Computed properties of Li2BaAsP (I4mm)

The starting structure is a calculated one from the Open Quantum Materials Database.

How was it computed?
VASP relaxed the cell in r2SCAN, with PBE PAW potentials (Li_sv, P, As, Ba_sv_GW), a 520 eV cutoff, Gaussian smearing of 0.1 eV. That geometry also served for the hybrid HSE06 (VASP).

Computing times, on virtual CPUs of a shared Intel Xeon server
Method | k-points | One run
r2SCAN (VASP) | 8×8×8 | not given
r2SCAN (GPAW) | 8×8×8 | 4.4 min on 2 CPUs
LAK (VASP) | 8×8×8 | not given
MS-PBEl (VASP) | 8×8×8 | not given
HSE06 (VASP) | 8×8×8 | not given
M11 (VASP) | 5×5×5 | not given
One run is the wall time to compute the 5-atom cell from scratch, at fixed geometry with those k-points, plus any analysis of its bands, orbitals and charges, which differs between methods. HSE06 (VASP) takes its exact exchange from every second k-point along each axis.

The formation energy's elemental references include orthorhombic P. A mobility here is the drift mobility that phonons alone allow, with no impurities, defects or alloy disorder; a Hall mobility can be 0.6 to 2 times that. It is from the Boltzmann equation at the r2SCAN geometry, with bands fitted to a separate HSE06 run and spin–orbit coupling added. The phonons and couplings are PBEsol's, as the program for them takes no meta-GGA. The phonons are adjusted to match the speeds of sound and zone-centre vibrations of r2SCAN (VASP), and PBEsol's permittivity is lowered by a rule tuned to measured ones. In tests with r2SCAN the mobility was 0.7 to 1.2 times the highest measured one for the purest crystals (Si, Ge, GaAs and InP). Across 33 crystals this ratio was typically 1.3, as it was with PBEsol, and between 0.8 and 5 in four cases out of five. A change of under about 10% can be numerical. For electrons and holes, two kinds of valley lie so close in energy that HSE06's usual error could change the mobility greatly.

What does the calculation predict?
Method | Band gap (eV) | Formation energy (eV/atom) | Volume per atom (Å³) | Electron mobility at 300 K (mean over directions), in cm²/(V s)
r2SCAN | 0.53 | −1.017 | 20.96 | 79.6
HSE06 | 0.85 | n/a | n/a | n/a

In r2SCAN the gap is indirect; the valence edge is mainly As p and P p. M11 typically makes a semiconductor's gap 4.2 eV too wide. The hybrid M11 in the program VASP disagrees on the band gap, giving 4.87 eV. PBEsol in the program Quantum ESPRESSO disagrees on the band gap, giving 0.09 eV.

What is known of its stability?
At 0 K, r2SCAN finds no imaginary vibration at the zone centre.

Where are the atoms?
data_Li2BaAsP
_symmetry_space_group_name_H-M 'I4mm'
_symmetry_Int_Tables_number 107
_cell_length_a 4.496
_cell_length_b 4.496
_cell_length_c 10.37
_cell_angle_alpha 90
_cell_angle_beta 90
_cell_angle_gamma 90
loop_
_atom_site_label
_atom_site_fract_x
_atom_site_fract_y
_atom_site_fract_z
Li1 0 0.5 0.0003
P1 0 0 0.3697
As1 0 0 0.137
Ba1 0 0 0.7544